Relaxed structures: Pb6SiO8

In Pb6SiO8, every O atom was replaced by S or Se. Each began in the structure of Pb6SiO8, and the atoms and the lattice relaxed within its symmetry.

Pb6SiS8 (F-43m), unstable to distortion according to a learned potential, relaxed in PBEsol (VASP):
{"group": "F-43m", "cell": {"a": 12.534}, "sites": [["Pb", "24f", 0, 0, 0.2449], ["S", "16e", 0.1196, 0.1196, 0.1196], ["S", "16e", 0.1524, 0.1524, 0.8476], ["Si", "4d", 0.25, 0.25, 0.75]]}

Pb6SiS8 (F-43m), unstable to distortion according to a learned potential, relaxed in r2SCAN (VASP):
{"group": "F-43m", "cell": {"a": 12.689}, "sites": [["Pb", "24f", 0, 0, 0.2429], ["S", "16e", 0.1182, 0.1182, 0.1182], ["S", "16e", 0.1538, 0.1538, 0.8462], ["Si", "4d", 0.25, 0.25, 0.75]]}

Pb6SiSe8 (F-43m), unstable to distortion according to a learned potential, relaxed in PBEsol (VASP):
{"group": "F-43m", "cell": {"a": 13.155}, "sites": [["Pb", "24f", 0, 0, 0.2435], ["Se", "16e", 0.1207, 0.1207, 0.1207], ["Se", "16e", 0.1505, 0.1505, 0.8495], ["Si", "4d", 0.25, 0.25, 0.75]]}

Pb6SiSe8 (F-43m), unstable to distortion according to a learned potential, relaxed in r2SCAN (VASP):
{"group": "F-43m", "cell": {"a": 13.313}, "sites": [["Pb", "24f", 0, 0, 0.2414], ["Se", "16e", 0.1196, 0.1196, 0.1196], ["Se", "16e", 0.152, 0.152, 0.848], ["Si", "4d", 0.25, 0.25, 0.75]]}
